Trigonal V2IrC from first principles

This crystal was built from V2RhC (R-3m) by replacing Rh by Ir.

Method
Structure relaxed by r2SCAN in our DFT code. Relaxed separately: PBEsol (our DFT code).

Computing times, on virtual CPUs of a shared AMD EPYC server
Method | k-points | One run
r2SCAN (our DFT code) | 14×14×14 | 52 s on 1 CPU
PBEsol (our DFT code) | 14×14×14 | 40 s on 1 CPU
mBEEF (VASP) | 14×14×14 | not given
r2SCAN+SOC (our DFT code) | 14×14×14 | 94 s on 1 CPU
HSE06 (our DFT code) | 11×11×11 | 47 s on 6 CPUs
HISS (our DFT code) | 11×11×11 | 32 s on 6 CPUs
RPA@r2SCAN (VASP) | n/a | not given
PBEsol+DMFT (w2dynamics) | 18×18×18 | not given
One run is the wall time to compute the 4-atom cell from scratch, at fixed geometry with those k-points, plus any analysis of its bands, orbitals and charges, which differs between methods. The RPA's time for a cell covers about twenty starts of its program, on the primitive cell and several k-meshes, which count as one run. DMFT's k-points and times are for primitive cells, which can have fewer atoms, and one run covers its bands and all the iterations of its loop.

The formation energy's elemental references include diamond-cubic C. The plasma energy is the unscreened one, from the bands' slopes on the Fermi surface, which was sampled on a fine grid of its own, and not on the k-mesh. It is not the plasmon's energy, which is shifted by transitions between bands. Among metals that have been measured, Drude fits to optical data mostly come within 10% of such values for simple and noble metals. They are up to about 40% lower for transition metals and their compounds, and lower still for strongly correlated ones. The mean over directions is a root mean square, and can be far from the value in any one direction: here the values in the basal plane and along c differ by a factor of up to 2.1. Spin-orbit coupling can matter with Ir: in tests on metals with 5d elements, it lowered the plasma energy by 5% typically and 17% at most. The resistivity is only the part that phonons cause in a perfect, ordered crystal, by the Boltzmann equation with harmonic phonons and no thermal expansion. In tests, half of 74 compounds measured 1.1 to 2 times r2SCAN's value, or 1.2 to 2.1 times PBEsol's, in part from their defects. A quarter measured more, carbides often several times as much, and a few about a third less than was computed. Spin-orbit coupling is left out, and can matter with Ir: in tests with Ta, W, Re, Ir and Pt, leaving it out put the resistivity 4 to 36% low. The mean over directions is the inverse of the mean conductivity, and is near a polycrystal's value.

Structure
The crystal is trigonal (R-3m). Its primitive cell in JSON:
{"lattice_angstrom": [[1.4206, 2.4605, 0.0], [-1.4206, 2.4605, 0.0], [0.0, -1.6403, 6.5304]], "species": ["C", "V", "V", "Ir"], "fractional": [[0.5, 0.5, 0.5], [0.2245, 0.2245, 0.6736], [0.7755, 0.7755, 0.3264], [0.0, 0.0, 0.0]]}

Stability
At 0 K, r2SCAN finds no imaginary vibration in a supercell of 500 atoms. The RPA's numerical error is about 5 meV per atom in a crystal with a clear gap and 15 in one without, or at times three times that, so it doesn't resolve smaller differences. In RPA@r2SCAN (VASP), at the r2SCAN geometry, this crystal's formation energy from the elements is −0.533 eV/atom.

Properties
Formation energy (eV/atom): r2SCAN gives −0.626, PBEsol gives −0.580
Volume per atom (Å³): r2SCAN gives 11.41, PBEsol gives 11.23
Resistivity from phonons at 300 K (mean over directions), in μΩ cm: r2SCAN gives 25.0, PBEsol gives 21.6
Drude plasma energy (mean over directions), in eV: r2SCAN gives 5.36, PBEsol gives 5.35

It has no band gap in r2SCAN, and the states at the Fermi level are mainly V d and Ir d. It has none in HSE06 or HISS either. Dynamical mean-field theory (PBEsol+DMFT in w2dynamics; U = 4.9 eV and J = 0.64 eV on V d) describes the paramagnet at 600 K. Such results depend on U and J. The paramagnet is a Fermi liquid. It has a mass enhancement of 1.1 and no large unscreened d moment.